Relaxed structures: Sc6MgZnO2

Biaxial strain was applied to Sc6MgZnO2 in the (110) plane. Positive strain is tensile. The atoms and the rest of the lattice relaxed, so that the only stress is the imposed one.

Sc6MgZnO2 (Fm-3m), relaxed in HSEsol:
{"group": "Fm-3m", "cell": {"a": 8.749}, "sites": [["Mg", "4a", 0, 0, 0], ["O", "8c", 0.25, 0.25, 0.25], ["Sc", "24d", 0, 0.25, 0.25], ["Zn", "4b", 0, 0, 0.5]]}

Sc6MgZnO2 (Fm-3m), -0.8% biaxial strain in the (110) plane, relaxed in r2SCAN:
{"group": "Immm", "cell": {"a": 6.191, "b": 6.264, "c": 8.755}, "sites": [["Mg", "2a", 0, 0, 0], ["O", "4j", 0, 0.5, 0.25], ["Sc", "2b", 0, 0.5, 0.5], ["Sc", "2d", 0, 0.5, 0], ["Sc", "8k", 0.25, 0.25, 0.25], ["Zn", "2c", 0, 0, 0.5]]}

Sc6MgZnO2 (Fm-3m), -0.8% biaxial strain in the (110) plane, relaxed in PBEsol:
{"group": "Immm", "cell": {"a": 6.14, "b": 6.215, "c": 8.683}, "sites": [["Mg", "2a", 0, 0, 0], ["O", "4j", 0, 0.5, 0.25], ["Sc", "2b", 0, 0.5, 0.5], ["Sc", "2d", 0, 0.5, 0], ["Sc", "8k", 0.25, 0.25, 0.25], ["Zn", "2c", 0, 0, 0.5]]}

Sc6MgZnO2 (Fm-3m), -0.8% biaxial strain in the (110) plane, relaxed in r2SCAN+D3(BJ):
{"group": "Immm", "cell": {"a": 6.155, "b": 6.228, "c": 8.705}, "sites": [["Mg", "2a", 0, 0, 0], ["O", "4j", 0, 0.5, 0.25], ["Sc", "2b", 0, 0.5, 0.5], ["Sc", "2d", 0, 0.5, 0], ["Sc", "8k", 0.25, 0.25, 0.25], ["Zn", "2c", 0, 0, 0.5]]}

Sc6MgZnO2 (Fm-3m), -0.8% biaxial strain in the (110) plane, relaxed in HSE06:
{"group": "Immm", "cell": {"a": 6.194, "b": 6.266, "c": 8.76}, "sites": [["Mg", "2a", 0, 0, 0], ["O", "4j", 0, 0.5, 0.2501], ["Sc", "2b", 0, 0.5, 0.5], ["Sc", "2d", 0, 0.5, 0], ["Sc", "8k", 0.25, 0.25, 0.25], ["Zn", "2c", 0, 0, 0.5]]}

Sc6MgZnO2 (Fm-3m), -0.8% biaxial strain in the (110) plane, relaxed in HSEsol:
{"group": "Immm", "cell": {"a": 6.137, "b": 6.209, "c": 8.679}, "sites": [["Mg", "2a", 0, 0, 0], ["O", "4j", 0, 0.5, 0.2501], ["Sc", "2b", 0, 0.5, 0.5], ["Sc", "2d", 0, 0.5, 0], ["Sc", "8k", 0.25, 0.25, 0.25], ["Zn", "2c", 0, 0, 0.5]]}

Sc6MgZnO2 (Fm-3m), +0.8% biaxial strain in the (110) plane, relaxed in r2SCAN:
{"group": "Immm", "cell": {"a": 6.218, "b": 6.29, "c": 8.896}, "sites": [["Mg", "2a", 0, 0, 0], ["O", "4j", 0, 0.5, 0.2501], ["Sc", "2b", 0, 0.5, 0.5], ["Sc", "2d", 0, 0.5, 0], ["Sc", "8k", 0.25, 0.25, 0.25], ["Zn", "2c", 0, 0, 0.5]]}

Sc6MgZnO2 (Fm-3m), +0.8% biaxial strain in the (110) plane, relaxed in PBEsol:
{"group": "Immm", "cell": {"a": 6.166, "b": 6.239, "c": 8.823}, "sites": [["Mg", "2a", 0, 0, 0], ["O", "4j", 0, 0.5, 0.25], ["Sc", "2b", 0, 0.5, 0.5], ["Sc", "2d", 0, 0.5, 0], ["Sc", "8k", 0.25, 0.25, 0.25], ["Zn", "2c", 0, 0, 0.5]]}

Sc6MgZnO2 (Fm-3m), +0.8% biaxial strain in the (110) plane, relaxed in r2SCAN+D3(BJ):
{"group": "Immm", "cell": {"a": 6.183, "b": 6.254, "c": 8.845}, "sites": [["Mg", "2a", 0, 0, 0], ["O", "4j", 0, 0.5, 0.2501], ["Sc", "2b", 0, 0.5, 0.5], ["Sc", "2d", 0, 0.5, 0], ["Sc", "8k", 0.25, 0.25, 0.25], ["Zn", "2c", 0, 0, 0.5]]}

Sc6MgZnO2 (Fm-3m), +0.8% biaxial strain in the (110) plane, relaxed in HSE06:
{"group": "Immm", "cell": {"a": 6.223, "b": 6.294, "c": 8.901}, "sites": [["Mg", "2a", 0, 0, 0], ["O", "4j", 0, 0.5, 0.2501], ["Sc", "2b", 0, 0.5, 0.5], ["Sc", "2d", 0, 0.5, 0], ["Sc", "8k", 0.25, 0.25, 0.25], ["Zn", "2c", 0, 0, 0.5]]}

Sc6MgZnO2 (Fm-3m), +0.8% biaxial strain in the (110) plane, relaxed in HSEsol:
{"group": "Immm", "cell": {"a": 6.165, "b": 6.236, "c": 8.819}, "sites": [["Mg", "2a", 0, 0, 0], ["O", "4j", 0, 0.5, 0.2501], ["Sc", "2b", 0, 0.5, 0.5], ["Sc", "2d", 0, 0.5, 0], ["Sc", "8k", 0.25, 0.25, 0.25], ["Zn", "2c", 0, 0, 0.5]]}

Sc6MgZnO2 (Fm-3m), +1.6% biaxial strain in the (110) plane, relaxed in r2SCAN:
{"group": "Immm", "cell": {"a": 6.197, "b": 6.34, "c": 8.967}, "sites": [["Mg", "2a", 0, 0, 0], ["O", "4j", 0, 0.5, 0.2501], ["Sc", "2b", 0, 0.5, 0.5], ["Sc", "2d", 0, 0.5, 0], ["Sc", "8k", 0.25, 0.25, 0.25], ["Zn", "2c", 0, 0, 0.5]]}

Sc6MgZnO2 (Fm-3m), +1.6% biaxial strain in the (110) plane, relaxed in PBEsol:
{"group": "Immm", "cell": {"a": 6.144, "b": 6.289, "c": 8.893}, "sites": [["Mg", "2a", 0, 0, 0], ["O", "4j", 0, 0.5, 0.2501], ["Sc", "2b", 0, 0.5, 0.5], ["Sc", "2d", 0, 0.5, 0], ["Sc", "8k", 0.25, 0.25, 0.25], ["Zn", "2c", 0, 0, 0.5]]}

Sc6MgZnO2 (Fm-3m), +1.6% biaxial strain in the (110) plane, relaxed in r2SCAN+D3(BJ):
{"group": "Immm", "cell": {"a": 6.162, "b": 6.304, "c": 8.915}, "sites": [["Mg", "2a", 0, 0, 0], ["O", "4j", 0, 0.5, 0.2501], ["Sc", "2b", 0, 0.5, 0.5], ["Sc", "2d", 0, 0.5, 0], ["Sc", "8k", 0.25, 0.25, 0.25], ["Zn", "2c", 0, 0, 0.5]]}

Sc6MgZnO2 (Fm-3m), +1.6% biaxial strain in the (110) plane, relaxed in HSE06:
{"group": "Immm", "cell": {"a": 6.203, "b": 6.344, "c": 8.972}, "sites": [["Mg", "2a", 0, 0, 0], ["O", "4j", 0, 0.5, 0.2502], ["Sc", "2b", 0, 0.5, 0.5], ["Sc", "2d", 0, 0.5, 0], ["Sc", "8k", 0.25, 0.25, 0.25], ["Zn", "2c", 0, 0, 0.5]]}

Sc6MgZnO2 (Fm-3m), +1.6% biaxial strain in the (110) plane, relaxed in HSEsol:
{"group": "Immm", "cell": {"a": 6.145, "b": 6.285, "c": 8.889}, "sites": [["Mg", "2a", 0, 0, 0], ["O", "4j", 0, 0.5, 0.2502], ["Sc", "2b", 0, 0.5, 0.5], ["Sc", "2d", 0, 0.5, 0], ["Sc", "8k", 0.25, 0.25, 0.25], ["Zn", "2c", 0, 0, 0.5]]}

Sc6MgZnO2 (Fm-3m), +1.6% biaxial strain in the (110) plane, other dimensions held, relaxed in r2SCAN:
{"group": "Immm", "cell": {"a": 6.24, "b": 6.34, "c": 8.967}, "sites": [["Mg", "2a", 0, 0, 0], ["O", "4j", 0, 0.5, 0.2501], ["Sc", "2b", 0, 0.5, 0.5], ["Sc", "2d", 0, 0.5, 0], ["Sc", "8k", 0.25, 0.25, 0.25], ["Zn", "2c", 0, 0, 0.5]]}

Sc6MgZnO2 (Fm-3m), +1.6% biaxial strain in the (110) plane, other dimensions held, relaxed in PBEsol:
{"group": "Immm", "cell": {"a": 6.19, "b": 6.289, "c": 8.893}, "sites": [["Mg", "2a", 0, 0, 0], ["O", "4j", 0, 0.5, 0.25], ["Sc", "2b", 0, 0.5, 0.5], ["Sc", "2d", 0, 0.5, 0], ["Sc", "8k", 0.25, 0.25, 0.25], ["Zn", "2c", 0, 0, 0.5]]}

Sc6MgZnO2 (Fm-3m), +1.6% biaxial strain in the (110) plane, other dimensions held, relaxed in r2SCAN+D3(BJ):
{"group": "Immm", "cell": {"a": 6.205, "b": 6.304, "c": 8.915}, "sites": [["Mg", "2a", 0, 0, 0], ["O", "4j", 0, 0.5, 0.2501], ["Sc", "2b", 0, 0.5, 0.5], ["Sc", "2d", 0, 0.5, 0], ["Sc", "8k", 0.25, 0.25, 0.25], ["Zn", "2c", 0, 0, 0.5]]}

Sc6MgZnO2 (Fm-3m), +1.6% biaxial strain in the (110) plane, other dimensions held, relaxed in HSE06:
{"group": "Immm", "cell": {"a": 6.244, "b": 6.344, "c": 8.972}, "sites": [["Mg", "2a", 0, 0, 0], ["O", "4j", 0, 0.5, 0.2501], ["Sc", "2b", 0, 0.5, 0.5], ["Sc", "2d", 0, 0.5, 0], ["Sc", "8k", 0.25, 0.25, 0.25], ["Zn", "2c", 0, 0, 0.5]]}

Sc6MgZnO2 (Fm-3m), +1.6% biaxial strain in the (110) plane, other dimensions held, relaxed in HSEsol:
{"group": "Immm", "cell": {"a": 6.186, "b": 6.285, "c": 8.889}, "sites": [["Mg", "2a", 0, 0, 0], ["O", "4j", 0, 0.5, 0.2501], ["Sc", "2b", 0, 0.5, 0.5], ["Sc", "2d", 0, 0.5, 0], ["Sc", "8k", 0.25, 0.25, 0.25], ["Zn", "2c", 0, 0, 0.5]]}
